Relaxed structures: K4HgPAs

In K4HgPAs, a fraction x of the Hg atoms was replaced by Zn. Every composition used one cell of 14 atoms with 2 of these sites, and the atoms and the lattice relaxed.

K4HgPAs (Cm), relaxed in PBEsol (VASP):
{"group": "Cm", "cell": {"a": 9.805, "b": 5.661, "c": 9.671, "beta": 109.75}, "sites": [["As", "2a", 0.4105, 0.5, 0.7315], ["Hg", "2a", 0.0016, 0, 0.0049], ["K", "2a", 0.1112, 0.5, 0.8334], ["K", "2a", 0.2061, 0, 0.6182], ["K", "2a", 0.2911, 0.5, 0.3733], ["K", "2a", 0.3905, 0, 0.1716], ["P", "2a", 0.089, 0, 0.2671]]}

K4ZnPAs (Cm), relaxed in PBEsol (VASP):
{"group": "Cm", "cell": {"a": 9.758, "b": 5.634, "c": 9.359, "beta": 110.34}, "sites": [["As", "2a", 0.0853, 0, 0.256], ["K", "2a", 0.1149, 0.5, 0.8448], ["K", "2a", 0.2099, 0, 0.6299], ["K", "2a", 0.2928, 0.5, 0.3786], ["K", "2a", 0.3838, 0, 0.1514], ["P", "2a", 0.4148, 0.5, 0.7446], ["Zn", "2a", 0.4984, 0.5, 0.9947]]}
